Relaxed structures: KAlTi2O6

Films of KAlTi2O6 were cut with (010), (100) or (110) faces. Each has the bulk's composition, and bare surfaces. Indices refer to the conventional cell of the ordered crystal (C2/c). The in-plane lattice was held at the bulk's, and all atoms relaxed.

KAlTi2O6 (C2/c), relaxed in PBEsol (VASP):
{"group": "C2/c", "cell": {"a": 9.101, "b": 11.415, "c": 6.152, "beta": 112.6}, "sites": [["Al", "4e", 0, 0.2002, 0.25], ["K", "4e", 0, 0.1045, 0.75], ["O", "8f", 0.0737, 0.2817, 0.5121], ["O", "8f", 0.1207, 0.4599, 0.9438], ["O", "8f", 0.1446, 0.1029, 0.2259], ["Ti", "8f", 0.1423, 0.4196, 0.654]]}

KAlTi2O6 (C2/c), relaxed in r2SCAN (VASP):
{"group": "C2/c", "cell": {"a": 9.121, "b": 11.448, "c": 6.145, "beta": 112.56}, "sites": [["Al", "4e", 0, 0.2005, 0.25], ["K", "4e", 0, 0.1041, 0.75], ["O", "8f", 0.0736, 0.2816, 0.5109], ["O", "8f", 0.1214, 0.4597, 0.9446], ["O", "8f", 0.1442, 0.1039, 0.2271], ["Ti", "8f", 0.1432, 0.4191, 0.6542]]}

The (010) surface of KAlTi2O6 (C2/c), 11.4 Å film, relaxed in HSE06 (VASP):
40
Lattice="8.8545 0.008 0 -1.8516 5.8357 0 0 0 23.4859" pbc="T T F"
O 5.069 0.896 6.898
O 2.859 2.03 6.898
K -0.463 1.459 7.044
O 6.361 3.484 7.069
O -0.283 5.278 7.069
Ti 3.171 0.302 7.238
Ti 4.758 2.624 7.238
Al -1.389 4.377 8.165
O 4.181 3.28 8.786
O 1.896 5.481 8.786
O -0.467 3.243 9.174
O 6.544 5.519 9.174
Al 3.039 4.381 9.555
O 2.014 3.369 10.562
O 4.063 5.392 10.562
K 3.964 1.463 10.672
Ti 7.635 0.06 10.772
Ti 0.294 2.866 10.772
O 0.713 1.05 11.327
O 7.216 1.876 11.327
O -0.213 3.967 12.159
O 6.29 4.794 12.159
Ti 6.709 2.978 12.714
Ti -0.632 5.783 12.714
K 3.039 4.381 12.814
O 2.94 0.452 12.923
O 4.989 2.474 12.923
Al 3.964 1.463 13.931
O 0.459 0.325 14.312
O 7.47 2.601 14.312
O 5.107 0.362 14.7
O 2.822 2.563 14.7
Al -0.463 1.459 15.321
Ti 2.245 3.22 16.248
Ti 3.832 5.542 16.248
O 7.286 0.566 16.417
O 0.642 2.36 16.417
K -1.389 4.377 16.442
O 4.144 3.814 16.588
O 1.934 4.948 16.588

The (010) surface of KAlTi2O6 (C2/c), 11.4 Å film, relaxed in PBEsol (VASP):
40
Lattice="8.8113 -0.004 0 -1.8506 5.867 0 0 0 23.4859" pbc="T T F"
O 5.05 0.88 6.952
O 2.836 2.049 6.952
K -0.463 1.467 7.093
O 6.333 3.483 7.051
O -0.298 5.314 7.051
Ti 3.16 0.303 7.266
Ti 4.726 2.627 7.266
Al -1.388 4.4 8.155
O 4.194 3.303 8.831
O 1.842 5.494 8.831
O -0.464 3.257 9.165
O 6.499 5.539 9.165
Al 3.018 4.398 9.58
O 2.015 3.358 10.59
O 4.02 5.439 10.59
K 3.943 1.465 10.67
Ti 7.607 0.062 10.778
Ti 0.279 2.867 10.778
O 0.706 1.045 11.317
O 7.18 1.885 11.317
O -0.219 3.978 12.169
O 6.254 4.818 12.169
Ti 6.682 2.996 12.708
Ti -0.646 5.801 12.708
K 3.018 4.398 12.816
O 2.941 0.424 12.896
O 4.945 2.505 12.896
Al 3.943 1.465 13.906
O 0.462 0.324 14.321
O 7.425 2.606 14.321
O 5.119 0.369 14.655
O 2.767 2.56 14.655
Al -0.463 1.467 15.331
Ti 2.235 3.236 16.22
Ti 3.801 5.56 16.22
O 7.258 0.549 16.435
O 0.628 2.38 16.435
K -1.388 4.4 16.393
O 4.125 3.814 16.534
O 1.911 4.983 16.534

The (010) surface of KAlTi2O6 (C2/c), 11.4 Å film, relaxed in r2SCAN (VASP):
40
Lattice="8.8298 0.0079 0 -1.8465 5.8608 0 0 0 23.4859" pbc="T T F"
O 5.065 0.888 6.931
O 2.842 2.05 6.931
K -0.462 1.465 7.052
O 6.352 3.497 7.053
O -0.292 5.302 7.053
Ti 3.164 0.301 7.253
Ti 4.743 2.638 7.253
Al -1.385 4.396 8.152
O 4.197 3.315 8.816
O 1.863 5.484 8.816
O -0.461 3.26 9.157
O 6.521 5.539 9.157
Al 3.03 4.4 9.572
O 2.028 3.367 10.578
O 4.032 5.432 10.578
K 3.953 1.469 10.668
Ti 7.614 0.069 10.77
Ti 0.292 2.869 10.77
O 0.715 1.042 11.311
O 7.192 1.896 11.311
O -0.208 3.973 12.175
O 6.268 4.826 12.175
Ti 6.691 3 12.716
Ti -0.631 5.799 12.716
K 3.03 4.4 12.818
O 2.951 0.437 12.908
O 4.956 2.501 12.908
Al 3.953 1.469 13.914
O 0.462 0.33 14.329
O 7.444 2.609 14.329
O 5.12 0.384 14.67
O 2.786 2.554 14.67
Al -0.462 1.465 15.334
Ti 2.241 3.231 16.233
Ti 3.819 5.568 16.233
O 7.275 0.567 16.433
O 0.631 2.371 16.433
K -1.385 4.396 16.434
O 4.142 3.818 16.555
O 1.918 4.981 16.555

The (100) surface of KAlTi2O6 (C2/c), 8.4 Å film, relaxed in HSE06 (VASP):
40
Lattice="11.484 0 0 0 6.1224 0 0 0 19.629" pbc="T T F"
K 6.836 0.091 5.945
K 4.648 3.153 5.945
O 4.38 0.637 6.208
O 7.104 3.698 6.208
O 0.365 2.327 6.346
O 11.119 5.389 6.346
O 9.116 1.634 6.841
O 2.368 4.695 6.841
Ti 10.725 1.006 6.867
Ti 0.759 4.067 6.867
Al 8.084 3.06 7.387
Al 3.4 6.122 7.387
O 2.298 1.15 8.272
O 9.186 4.211 8.272
O 11.032 0.655 8.74
O 7.174 2.265 8.745
O 0.452 3.716 8.74
O 4.31 5.326 8.745
Ti 1.032 1.836 9.228
Ti 10.452 4.898 9.228
Ti 6.774 2.12 10.401
Ti 4.71 5.181 10.401
O 6.194 0.24 10.889
O 1.432 1.692 10.884
O 5.29 3.301 10.889
O 10.052 4.753 10.884
O 8.04 2.807 11.357
O 3.444 5.868 11.357
Al 2.342 0.896 12.242
Al 9.142 3.957 12.242
O 3.374 2.322 12.788
Ti 4.983 2.951 12.762
O 8.11 5.383 12.788
Ti 6.501 6.012 12.762
O 6.106 1.629 13.283
O 5.377 4.69 13.283
O 1.362 0.258 13.421
O 10.122 3.319 13.421
K 10.39 0.804 13.684
K 1.094 3.865 13.684

The (100) surface of KAlTi2O6 (C2/c), 8.4 Å film, relaxed in PBEsol (VASP):
40
Lattice="11.416 0 0 0 6.152 0 0 0 19.629" pbc="T T F"
K 6.81 0.089 6.019
K 4.606 3.165 6.019
O 4.38 0.665 6.219
O 7.036 3.741 6.219
O 0.38 2.345 6.364
O 11.036 5.421 6.364
O 9.046 1.648 6.834
O 2.369 4.724 6.834
Ti 10.667 1.015 6.885
Ti 0.749 4.091 6.885
Al 3.388 0.005 7.392
Al 8.028 3.081 7.392
O 2.286 1.157 8.275
O 9.13 4.233 8.275
O 7.11 2.265 8.735
O 4.305 5.341 8.735
O 10.943 0.683 8.761
O 0.473 3.759 8.761
Ti 1.01 1.869 9.224
Ti 10.406 4.945 9.224
Ti 6.718 2.106 10.405
Ti 4.698 5.182 10.405
O 6.181 0.216 10.868
O 1.403 1.71 10.894
O 5.235 3.292 10.868
O 10.013 4.786 10.894
O 7.994 2.818 11.354
O 3.422 5.894 11.354
Al 2.32 0.895 12.237
Al 9.096 3.971 12.237
Ti 4.959 2.96 12.744
Ti 6.456 6.036 12.744
O 3.339 2.327 12.795
O 8.077 5.403 12.795
O 6.088 1.631 13.265
O 5.328 4.707 13.265
O 1.328 0.234 13.41
O 10.088 3.31 13.41
K 10.314 0.811 13.61
K 1.102 3.887 13.61

The (100) surface of KAlTi2O6 (C2/c), 8.4 Å film, relaxed in r2SCAN (VASP):
40
Lattice="11.4475 0 0 0 6.1448 0 0 0 19.629" pbc="T T F"
K 6.823 0.14 6.023
K 4.625 3.213 6.023
O 4.362 0.688 6.219
O 7.085 3.761 6.219
O 0.396 2.334 6.362
O 11.052 5.406 6.362
O 9.082 1.676 6.839
O 2.366 4.748 6.839
Ti 10.693 1.017 6.878
Ti 0.754 4.09 6.878
Al 3.392 0.021 7.394
Al 8.055 3.094 7.394
O 2.312 1.157 8.31
O 9.136 4.229 8.31
O 7.116 2.254 8.701
O 4.331 5.327 8.701
O 10.984 0.675 8.76
O 0.464 3.747 8.76
Ti 1.021 1.862 9.25
Ti 10.426 4.934 9.25
Ti 6.745 2.109 10.379
Ti 4.703 5.181 10.379
O 6.187 0.224 10.869
O 1.393 1.716 10.928
O 5.26 3.296 10.869
O 10.055 4.789 10.928
O 8.035 2.814 11.319
O 3.412 5.886 11.319
Al 2.331 0.877 12.235
Al 9.116 3.949 12.235
O 3.358 2.295 12.79
Ti 4.969 2.954 12.751
O 8.09 5.367 12.79
Ti 6.478 6.026 12.751
O 6.12 1.637 13.267
O 5.328 4.709 13.267
O 1.361 0.21 13.41
O 10.086 3.282 13.41
K 10.348 0.758 13.606
K 1.099 3.83 13.606

The (110) surface of KAlTi2O6 (C2/c), 13.5 Å film, relaxed in HSE06 (VASP):
40
Lattice="6.1224 0.0071 0 -1.7343 7.1246 0 0 0 25.6862" pbc="T T F"
O -0.717 5.2 6.307
K 2.617 5.7 6.544
O 1.278 2.887 6.782
O 4.215 2.658 7.229
Ti -0.363 3.65 7.175
O 2.474 0.244 7.584
Ti 2.582 2.044 7.771
Al -0.483 6.161 7.823
O 4.181 6.794 8.515
O -0.109 4.607 8.649
O 2.345 2.539 9.454
Ti 5.72 0.024 10.292
O -0.14 1.747 10.612
K 4.361 3.765 10.799
Al 1.384 2.541 10.937
O 2.394 6.496 10.85
O -0.776 6.315 11.141
O 0.957 4.133 11.521
Ti 0.933 5.885 11.758
O 2.402 1.807 12.166
O 1.14 6.117 13.52
Ti 2.608 2.038 13.928
O 2.585 3.79 14.165
O 4.318 1.609 14.545
Al 2.158 5.382 14.749
O 1.147 1.428 14.836
K -0.82 4.159 14.887
O 3.682 6.176 15.074
Ti 5.678 0.781 15.394
O 1.197 5.385 16.232
O 3.651 3.317 17.037
O 5.484 1.136 17.171
Al 4.025 1.762 17.863
Ti 0.959 5.879 17.915
O 2.802 0.554 18.102
Ti 3.904 4.274 18.511
O -0.674 5.265 18.457
O 2.264 5.036 18.904
K 0.925 2.224 19.143
O 4.258 2.723 19.379

The (110) surface of KAlTi2O6 (C2/c), 13.5 Å film, relaxed in PBEsol (VASP):
40
Lattice="6.152 0.0009 0 -1.7498 7.087 0 0 0 25.6862" pbc="T T F"
O -0.685 5.167 6.352
K 2.647 5.609 6.66
O 1.326 2.88 6.814
Ti -0.328 3.619 7.229
O 4.267 2.634 7.265
O 2.535 0.231 7.655
Ti 2.629 2.04 7.812
Al -0.463 6.126 7.879
O 4.199 6.763 8.516
O -0.091 4.573 8.724
O 2.383 2.588 9.488
Ti 5.736 0.048 10.293
O -0.154 1.789 10.596
K 4.389 3.774 10.818
O 2.378 6.494 10.831
Al 1.385 2.557 10.953
O -0.814 6.299 11.16
O 0.958 4.147 11.575
Ti 0.919 5.916 11.77
O 2.387 1.723 12.149
O 1.164 6.153 13.537
Ti 2.632 1.96 13.917
O 2.593 3.729 14.111
O 4.365 1.577 14.526
Al 2.166 5.319 14.733
O 1.173 1.382 14.855
K -0.838 4.103 14.868
O 3.705 6.087 15.09
Ti 5.717 0.742 15.394
O 1.168 5.288 16.198
O 3.642 3.303 16.963
O 5.504 1.114 17.17
Al 4.014 1.75 17.808
Ti 0.922 5.836 17.874
O 2.766 0.558 18.031
O -0.716 5.242 18.421
Ti 3.879 4.257 18.458
O 2.225 4.996 18.872
K 0.904 2.267 19.026
O 4.236 2.71 19.334

The (110) surface of KAlTi2O6 (C2/c), 13.5 Å film, relaxed in r2SCAN (VASP):
40
Lattice="6.1448 -0.0003 0 -1.7492 7.1066 0 0 0 25.6862" pbc="T T F"
O -0.684 5.172 6.394
K 2.637 5.599 6.658
O 1.301 2.861 6.836
O 4.242 2.645 7.322
Ti -0.338 3.62 7.278
O 2.53 0.218 7.689
Ti 2.602 2.029 7.852
Al -0.462 6.136 7.906
O 4.202 6.782 8.534
O -0.09 4.597 8.762
O 2.315 2.58 9.522
Ti 5.689 0.03 10.308
O -0.204 1.773 10.631
O 2.32 6.463 10.789
K 4.309 3.768 10.894
Al 1.325 2.55 10.984
O -0.866 6.301 11.208
O 0.89 4.123 11.623
Ti 0.881 5.903 11.775
O 2.355 1.728 12.156
O 1.19 6.169 13.53
Ti 2.664 1.993 13.911
O 2.655 3.774 14.063
O 4.411 1.595 14.479
Al 2.22 5.347 14.702
K -0.764 4.128 14.792
O 1.226 1.433 14.897
O 3.749 6.123 15.055
Ti 5.75 0.76 15.378
O 1.231 5.317 16.164
O 3.635 3.299 16.924
O 5.487 1.114 17.153
Al 4.007 1.761 17.78
Ti 0.943 5.868 17.834
O 2.765 0.572 17.997
Ti 3.883 4.276 18.409
O -0.697 5.251 18.365
O 2.244 5.036 18.85
K 0.908 2.297 19.028
O 4.229 2.725 19.292
